Relaxed structures: K3Zn2F7

In K3Zn2F7, one K atom in 6 (12-fold site) was replaced by Ca, Rb or Sr. All runs used one cell of 24 atoms, in which the atoms and the lattice relaxed.

K3Zn2F7 (I4/mmm), relaxed in PBEsol (Quantum ESPRESSO):
{"group": "I4/mmm", "cell": {"a": 4.057, "c": 20.997}, "sites": [["F", "2b", 0, 0, 0.5], ["F", "4e", 0, 0, 0.3075], ["F", "8g", 0, 0.5, 0.0952], ["K", "2a", 0, 0, 0], ["K", "4e", 0, 0, 0.1843], ["Zn", "4e", 0, 0, 0.403]]}

Ca substituting for K (12-fold site) in K3Zn2F7 (I4/mmm), 1 in 6, relaxed in r2SCAN (VASP) (doubtful: the result may have an error that comes from the set-up or the analysis):
24
Lattice="-4.0369 4.1004 0.0013 -4.038 -4.1015 0.0018 2.0149 2.0502 10.7585" pbc="T T T"
F -6.528 0.013 1.79
F -1.553 0.013 1.787
F -4.038 1.825 1.954
Zn -2.062 -2.079 2.074
F -4.038 -1.649 2.092
Zn -1.974 2.024 2.071
K -4.032 0.069 4.041
K -4.043 4.086 3.987
F -6.025 2.028 4.104
F -2.051 2.03 4.094
F -4.076 -0.023 6.661
K -2.018 2.122 6.715
F -4.015 4.078 6.651
K -6.067 2.036 6.77
Zn -4.002 -0.025 8.685
Zn -0.053 -0.025 8.677
F -2.028 0.404 8.664
F -2.026 3.88 8.803
F -4.516 2.067 8.968
F 0.457 2.066 8.965
K -2.025 1.997 10.758
F -3.902 4.188 10.758
F -0.148 4.189 10.757
Ca -2.027 5.641 10.757

Ca substituting for K (12-fold site) in K3Zn2F7 (I4/mmm), 1 in 6, relaxed in PBEsol (Quantum ESPRESSO) (doubtful: the result may have an error that comes from the set-up or the analysis):
24
Lattice="-4.0347 4.1016 0 -4.038 -4.1049 0 2.0189 2.0525 10.7032" pbc="T T T"
F -6.551 0.017 1.776
F -1.533 0.02 1.774
F -4.039 1.816 1.936
Zn -2.07 -2.079 2.072
F -4.039 -1.621 2.096
Zn -1.971 2.029 2.066
K -4.027 0.085 4.02
K -4.044 4.077 3.957
F -6.013 2.018 4.094
F -2.062 2.017 4.084
F -4.08 -0.035 6.613
F -3.995 4.07 6.603
K -6.063 2.024 6.74
K -2.008 2.138 6.677
Zn -3.99 -0.023 8.631
Zn -0.051 -0.027 8.625
F -2.02 0.432 8.601
F -2.02 3.868 8.761
F -4.533 2.069 8.922
F 0.486 2.073 8.924
K -2.017 1.991 10.7
F -3.895 4.198 10.7
F -0.145 4.202 10.7
Ca -2.023 5.608 10.7

Rb substituting for K (12-fold site) in K3Zn2F7 (I4/mmm), 1 in 6, relaxed in r2SCAN (VASP):
{"group": "Cmmm", "cell": {"a": 5.753, "b": 21.182, "c": 5.754}, "sites": [["F", "2b", 0, 0.5, 0], ["F", "2d", 0, 0, 0.5], ["F", "4i", 0, 0.3078, 0], ["F", "4j", 0, 0.192, 0.5], ["F", "16r", 0.2477, 0.4037, 0.2523], ["K", "2c", 0, 0.5, 0.5], ["K", "4i", 0, 0.1848, 0], ["K", "4j", 0, 0.315, 0.5], ["Rb", "2a", 0, 0, 0], ["Zn", "4i", 0, 0.4028, 0], ["Zn", "4j", 0, 0.0972, 0.5]]}

Rb substituting for K (12-fold site) in K3Zn2F7 (I4/mmm), 1 in 6, relaxed in PBEsol (Quantum ESPRESSO):
{"group": "Cmmm", "cell": {"a": 5.757, "b": 21.06, "c": 5.757}, "sites": [["F", "2b", 0, 0.5, 0], ["F", "2d", 0, 0, 0.5], ["F", "4i", 0, 0.3074, 0], ["F", "4j", 0, 0.1925, 0.5], ["F", "16r", 0.2479, 0.4036, 0.252], ["K", "2c", 0, 0.5, 0.5], ["K", "4i", 0, 0.1846, 0], ["K", "4j", 0, 0.3153, 0.5], ["Rb", "2a", 0, 0, 0], ["Zn", "4i", 0, 0.4025, 0], ["Zn", "4j", 0, 0.0975, 0.5]]}

Sr substituting for K (12-fold site) in K3Zn2F7 (I4/mmm), 1 in 6, relaxed in r2SCAN (VASP):
24
Lattice="-4.0913 4.1205 -0.0015 -4.1041 -4.1333 0.0029 2.0503 2.0611 10.6231" pbc="T T T"
Sr -4.099 4.014 -0.001
F -4.108 -2.186 1.69
F -6.248 -0.004 1.855
F -1.968 0.002 1.921
Zn -2.067 -2.07 2.071
F -4.099 2.103 2.125
Zn -2.038 2.066 2.073
K -4.093 -0.004 3.915
K -0.009 0.029 3.944
F -2.209 -2.086 4.075
F -1.902 2.119 4.083
F -3.961 0.037 6.54
F -0.162 -0.031 6.546
K -2.068 -2.045 6.679
K -2.05 2.053 6.705
Zn -4.104 -0.019 8.548
Zn -0.022 -0.017 8.549
F -2.056 4.166 8.493
F 0.063 2.055 8.696
F -4.192 2.047 8.761
F -2.064 -0.143 8.932
K -2.051 2.057 10.62
F -3.82 4.22 10.621
F -0.282 4.17 10.621

Sr substituting for K (12-fold site) in K3Zn2F7 (I4/mmm), 1 in 6, relaxed in PBEsol (Quantum ESPRESSO):
24
Lattice="-4.0801 4.1317 -0.0004 -4.1009 -4.1525 -0.0001 2.0511 2.0758 10.5569" pbc="T T T"
F -4.107 -2.155 1.625
F -6.306 -0.012 1.82
F -1.902 -0.001 1.903
Zn -2.062 -2.083 2.057
Zn -2.046 2.069 2.061
F -4.094 2.019 2.235
K -4.081 -0.056 3.903
K -0.005 0.035 3.916
F -2.277 -2.106 4.054
F -1.833 2.144 4.061
F -0.226 -0.031 6.501
F -3.882 0.069 6.493
K -2.056 -2.04 6.637
K -2.031 2.021 6.65
F -2.044 4.098 8.315
Zn -4.097 -0.008 8.491
Zn -0.011 -0.007 8.495
F 0.145 2.074 8.647
F -4.253 2.064 8.732
F -2.056 -0.081 8.925
K -2.048 2.09 10.554
F -0.372 4.199 10.554
F -3.715 4.256 10.554
Sr -2.042 6.141 10.555
